Relaxed structures: CaPdF6

Biaxial strain was applied to CaPdF6 in the (111) plane. Positive strain is tensile. The atoms and the rest of the lattice relaxed, so that the only stress is the imposed one.

CaPdF6 (Fm-3m), relaxed in LDA (Quantum ESPRESSO):
{"group": "Fm-3m", "cell": {"a": 8.146}, "sites": [["Ca", "4a", 0, 0, 0], ["F", "24e", 0, 0, 0.2675], ["Pd", "4b", 0, 0, 0.5]]}

CaPdF6 (Fm-3m), relaxed in r2SCAN+D3(BJ) (our DFT code):
{"group": "Fm-3m", "cell": {"a": 8.265}, "sites": [["Ca", "4a", 0, 0, 0], ["F", "24e", 0, 0, 0.2696], ["Pd", "4b", 0, 0, 0.5]]}

CaPdF6 (Fm-3m), relaxed in vdW-DF-cx (SIESTA):
{"group": "Fm-3m", "cell": {"a": 8.332}, "sites": [["Ca", "4a", 0, 0, 0], ["F", "24e", 0, 0, 0.2697], ["Pd", "4b", 0, 0, 0.5]]}

CaPdF6 (Fm-3m), +1% biaxial strain in the (111) plane, relaxed in r2SCAN (our DFT code):
{"group": "R-3m", "cell": {"a": 5.916, "c": 14.124}, "sites": [["Ca", "3a", 0, 0, 0], ["F", "18h", 0.0285, 0.5142, 0.2442], ["Pd", "3b", 0, 0, 0.5]]}

CaPdF6 (Fm-3m), +1% biaxial strain in the (111) plane, relaxed in PBEsol (our DFT code):
{"group": "R-3m", "cell": {"a": 5.9, "c": 14.09}, "sites": [["Ca", "3a", 0, 0, 0], ["F", "18h", 0.0278, 0.5139, 0.2443], ["Pd", "3b", 0, 0, 0.5]]}

CaPdF6 (Fm-3m), +1% biaxial strain in the (111) plane, relaxed in LDA (Quantum ESPRESSO):
{"group": "R-3m", "cell": {"a": 5.818, "c": 13.876}, "sites": [["Ca", "3a", 0, 0, 0], ["F", "18h", 0.0253, 0.5126, 0.245], ["Pd", "3b", 0, 0, 0.5]]}

CaPdF6 (Fm-3m), +1% biaxial strain in the (111) plane, relaxed in vdW-DF-cx (SIESTA):
{"group": "R-3m", "cell": {"a": 5.951, "c": 14.204}, "sites": [["Ca", "3a", 0, 0, 0], ["F", "18h", 0.0284, 0.5142, 0.2443], ["Pd", "3b", 0, 0, 0.5]]}

CaPdF6 (Fm-3m), +2% biaxial strain in the (111) plane, relaxed in r2SCAN (our DFT code):
{"group": "R-3m", "cell": {"a": 5.974, "c": 13.899}, "sites": [["Ca", "3a", 0, 0, 0], ["F", "18h", 0.0304, 0.5152, 0.245], ["Pd", "3b", 0, 0, 0.5]]}

CaPdF6 (Fm-3m), +2% biaxial strain in the (111) plane, relaxed in PBEsol (our DFT code):
{"group": "R-3m", "cell": {"a": 5.959, "c": 13.869}, "sites": [["Ca", "3a", 0, 0, 0], ["F", "18h", 0.0297, 0.5148, 0.2451], ["Pd", "3b", 0, 0, 0.5]]}

CaPdF6 (Fm-3m), +2% biaxial strain in the (111) plane, relaxed in LDA (Quantum ESPRESSO):
{"group": "R-3m", "cell": {"a": 5.875, "c": 13.64}, "sites": [["Ca", "3a", 0, 0, 0], ["F", "18h", 0.0272, 0.5136, 0.2459], ["Pd", "3b", 0, 0, 0.5]]}

CaPdF6 (Fm-3m), +2% biaxial strain in the (111) plane, relaxed in vdW-DF-cx (SIESTA):
{"group": "R-3m", "cell": {"a": 6.01, "c": 13.963}, "sites": [["Ca", "3a", 0, 0, 0], ["F", "18h", 0.0303, 0.5152, 0.2453], ["Pd", "3b", 0, 0, 0.5]]}

CaPdF6 (Fm-3m), +3% biaxial strain in the (111) plane, relaxed in r2SCAN (our DFT code):
{"group": "R-3m", "cell": {"a": 6.033, "c": 13.672}, "sites": [["Ca", "3a", 0, 0, 0], ["F", "18h", 0.0322, 0.5161, 0.2459], ["Pd", "3b", 0, 0, 0.5]]}

CaPdF6 (Fm-3m), +3% biaxial strain in the (111) plane, relaxed in PBEsol (our DFT code):
{"group": "R-3m", "cell": {"a": 6.017, "c": 13.642}, "sites": [["Ca", "3a", 0, 0, 0], ["F", "18h", 0.0315, 0.5158, 0.246], ["Pd", "3b", 0, 0, 0.5]]}

CaPdF6 (Fm-3m), +3% biaxial strain in the (111) plane, relaxed in LDA (Quantum ESPRESSO):
{"group": "R-3m", "cell": {"a": 5.933, "c": 13.401}, "sites": [["Ca", "3a", 0, 0, 0], ["F", "18h", 0.029, 0.5145, 0.2469], ["Pd", "3b", 0, 0, 0.5]]}

CaPdF6 (Fm-3m), +3% biaxial strain in the (111) plane, relaxed in r2SCAN+D3(BJ) (our DFT code):
{"group": "R-3m", "cell": {"a": 6.019, "c": 13.629}, "sites": [["Ca", "3a", 0, 0, 0], ["F", "18h", 0.0319, 0.5159, 0.2461], ["Pd", "3b", 0, 0, 0.5]]}

CaPdF6 (Fm-3m), +3% biaxial strain in the (111) plane, relaxed in vdW-DF-cx (SIESTA):
{"group": "R-3m", "cell": {"a": 6.069, "c": 13.726}, "sites": [["Ca", "3a", 0, 0, 0], ["F", "18h", 0.0321, 0.516, 0.2461], ["Pd", "3b", 0, 0, 0.5]]}

CaPdF6 (Fm-3m), +3% biaxial strain in the (111) plane, other dimensions held, relaxed in r2SCAN (our DFT code):
{"group": "R-3m", "cell": {"a": 6.033, "c": 14.347}, "sites": [["Ca", "3a", 0, 0, 0], ["F", "18h", 0.0319, 0.5159, 0.2434], ["Pd", "3b", 0, 0, 0.5]]}

CaPdF6 (Fm-3m), +3% biaxial strain in the (111) plane, other dimensions held, relaxed in PBEsol (our DFT code):
{"group": "R-3m", "cell": {"a": 6.017, "c": 14.31}, "sites": [["Ca", "3a", 0, 0, 0], ["F", "18h", 0.0313, 0.5156, 0.2436], ["Pd", "3b", 0, 0, 0.5]]}

CaPdF6 (Fm-3m), +3% biaxial strain in the (111) plane, other dimensions held, relaxed in LDA (Quantum ESPRESSO):
{"group": "R-3m", "cell": {"a": 5.933, "c": 14.11}, "sites": [["Ca", "3a", 0, 0, 0], ["F", "18h", 0.0285, 0.5143, 0.2443], ["Pd", "3b", 0, 0, 0.5]]}

CaPdF6 (Fm-3m), +3% biaxial strain in the (111) plane, other dimensions held, relaxed in vdW-DF-cx (SIESTA):
{"group": "R-3m", "cell": {"a": 6.069, "c": 14.433}, "sites": [["Ca", "3a", 0, 0, 0], ["F", "18h", 0.0316, 0.5158, 0.2435], ["Pd", "3b", 0, 0, 0.5]]}
